Relaxed structures: Rh2Co3

Films of Rh2Co3 with (10-11) faces were cut to different thicknesses. Each has the bulk's composition, and bare surfaces. Indices refer to the conventional cell of the ordered crystal (R-3m). On the cubic axes of the simpler crystal in which Co and Rh aren't told apart, (10-11) is of the type {733}. The in-plane lattice was held at the bulk's, and all atoms relaxed.

The (10-11) surface of Rh2Co3 (R-3m), 4.5 Å film, spin-polarized, relaxed in r2SCAN:
10
Lattice="10.5275 -0.0009 0 -0.324 2.5927 0 0 0 17.0232" pbc="T T F"
Rh 8.04 2.321 6.639
Co 4.225 0.528 7.229
Co 10.135 1.267 7.52
Co 5.931 2.058 7.838
Rh 1.86 0.232 8.041
Rh 8.02 1.002 8.982
Co 3.625 1.77 9.185
Co 9.948 2.56 9.503
Co 5.655 0.707 9.794
Rh 1.516 1.506 10.384

The (10-11) surface of Rh2Co3 (R-3m), 4.5 Å film, spin-polarized, relaxed in PBEsol:
10
Lattice="10.4236 0 0 -0.3206 2.5653 0 0 0 17.0232" pbc="T T F"
Rh 7.92 2.293 6.716
Co 4.124 0.515 7.145
Co 10.044 1.255 7.513
Co 5.781 2.025 7.903
Rh 1.848 0.231 8.026
Rh 7.934 0.992 8.998
Co 3.681 1.763 9.12
Co 9.841 2.533 9.51
Co 5.658 0.707 9.878
Rh 1.542 1.495 10.307

The (10-11) surface of Rh2Co3 (R-3m), 6.7 Å film, spin-polarized, relaxed in r2SCAN:
15
Lattice="10.5275 -0.0009 0 -0.324 2.5927 0 0 0 19.2563" pbc="T T F"
Rh 8.036 2.321 6.578
Co 4.188 0.523 7.202
Co 10.144 1.268 7.525
Co 5.866 2.05 7.889
Rh 1.883 0.235 8.097
Rh 8.002 1 8.854
Co 3.761 1.787 9.18
Co 9.88 2.551 9.628
Co 5.795 0.724 10.076
Rh 1.554 1.511 10.403
Rh 7.673 2.276 11.159
Co 3.69 0.461 11.368
Co 9.939 1.242 11.732
Co 5.368 1.987 12.054
Rh 1.52 0.19 12.678

The (10-11) surface of Rh2Co3 (R-3m), 6.7 Å film, spin-polarized, relaxed in PBEsol:
15
Lattice="10.4236 0 0 -0.3206 2.5653 0 0 0 19.2563" pbc="T T F"
Rh 7.989 2.301 6.655
Co 4.14 0.517 7.193
Co 10.072 1.259 7.549
Co 5.783 2.025 7.924
Rh 1.867 0.233 8.105
Rh 7.915 0.989 8.879
Co 3.74 1.77 9.178
Co 9.782 2.525 9.628
Co 5.722 0.715 10.078
Rh 1.547 1.496 10.378
Rh 7.595 2.252 11.151
Co 3.679 0.46 11.332
Co 9.813 1.226 11.707
Co 5.322 1.968 12.064
Rh 1.473 0.184 12.601

The (10-11) surface of Rh2Co3 (R-3m), 8.9 Å film, spin-polarized, relaxed in r2SCAN:
20
Lattice="10.5275 -0.0009 0 -0.324 2.5927 0 0 0 21.4895" pbc="T T F"
Rh 8.072 2.325 6.52
Co 4.197 0.525 7.219
Co 10.167 1.271 7.51
Co 5.862 2.049 7.918
Rh 1.899 0.237 8.11
Rh 8.009 1.001 8.777
Co 3.748 1.785 9.215
Co 9.88 2.551 9.612
Co 5.795 0.724 10.097
Rh 1.528 1.508 10.415
Rh 7.704 2.279 11.074
Co 3.761 0.47 11.392
Co 9.88 1.235 11.877
Co 5.484 2.002 12.275
Rh 1.547 0.193 12.713
Rh 7.657 0.957 13.38
Co 3.37 1.738 13.571
Co 9.593 2.515 13.98
Co 5.359 0.67 14.27
Rh 1.16 1.462 14.97

The (10-11) surface of Rh2Co3 (R-3m), 8.9 Å film, spin-polarized, relaxed in PBEsol:
20
Lattice="10.4236 0 0 -0.3206 2.5653 0 0 0 21.4895" pbc="T T F"
Rh 7.98 2.3 6.602
Co 4.127 0.516 7.225
Co 10.075 1.259 7.557
Co 5.776 2.025 7.968
Rh 1.865 0.233 8.127
Rh 7.932 0.991 8.823
Co 3.727 1.768 9.215
Co 9.79 2.526 9.647
Co 5.718 0.715 10.09
Rh 1.539 1.495 10.423
Rh 7.602 2.253 11.066
Co 3.743 0.468 11.399
Co 9.775 1.222 11.842
Co 5.415 1.979 12.274
Rh 1.53 0.191 12.667
Rh 7.596 0.949 13.363
Co 3.365 1.723 13.521
Co 9.49 2.489 13.932
Co 5.335 0.667 14.264
Rh 1.162 1.448 14.888
